Relaxed structures: LaNi2Ge2

Films of LaNi2Ge2 with (100) faces were cut to different thicknesses. Each has the bulk's composition, and bare surfaces. Indices refer to the conventional cell of the ordered crystal (I4/mmm). The in-plane lattice was held at the bulk's, and all atoms relaxed.

LaNi2Ge2 (I4/mmm), relaxed in r2SCAN (VASP):
{"group": "I4/mmm", "cell": {"a": 4.186, "c": 9.874}, "sites": [["Ge", "4e", 0, 0, 0.3636], ["La", "2a", 0, 0, 0], ["Ni", "4d", 0, 0.5, 0.25]]}

The (100) surface of LaNi2Ge2 (I4/mmm), 4.2 Å film, relaxed in r2SCAN (VASP):
10
Lattice="9.8736 0 0 0 4.1863 0 0 0 15.079" pbc="T T F"
Ge 1.347 2.093 6.269
Ge 8.526 2.093 6.269
La 4.937 2.093 6.793
Ni 2.237 0 6.865
Ni 7.636 0 6.865
Ni 2.7 2.093 8.214
Ni 7.174 2.093 8.214
La 0 0 8.286
Ge 3.589 0 8.81
Ge 6.284 0 8.81

The (100) surface of LaNi2Ge2 (I4/mmm), 6.2 Å film, relaxed in r2SCAN (VASP):
15
Lattice="9.8736 0 0 0 4.1863 0 0 0 17.1581" pbc="T T F"
Ge 1.436 2.093 6.43
Ge 8.438 2.093 6.43
La 4.937 2.093 6.46
Ni 2.376 0 6.749
Ni 7.498 0 6.749
La 0 0 8.579
Ge 3.701 0 8.579
Ge 6.173 0 8.579
Ni 2.523 2.093 8.579
Ni 7.351 2.093 8.579
Ni 2.376 0 10.409
Ni 7.498 0 10.409
Ge 1.436 2.093 10.729
La 4.937 2.093 10.698
Ge 8.438 2.093 10.729

The (100) surface of LaNi2Ge2 (I4/mmm), 8.3 Å film, relaxed in r2SCAN (VASP):
20
Lattice="9.8736 0 0 0 4.1863 0 0 0 19.2371" pbc="T T F"
Ge 1.593 2.093 6.309
Ge 8.281 2.093 6.309
La 4.937 2.093 6.6
Ni 2.497 0 6.771
Ni 7.377 0 6.771
La 0 0 8.271
Ni 2.555 2.093 8.45
Ni 7.319 2.093 8.45
Ge 3.648 0 8.776
Ge 6.225 0 8.776
Ge 1.289 2.093 10.461
Ge 8.585 2.093 10.461
Ni 2.382 0 10.787
Ni 7.492 0 10.787
La 4.937 2.093 10.966
Ni 2.44 2.093 12.467
Ni 7.434 2.093 12.467
La 0 0 12.637
Ge 3.344 0 12.929
Ge 6.53 0 12.929
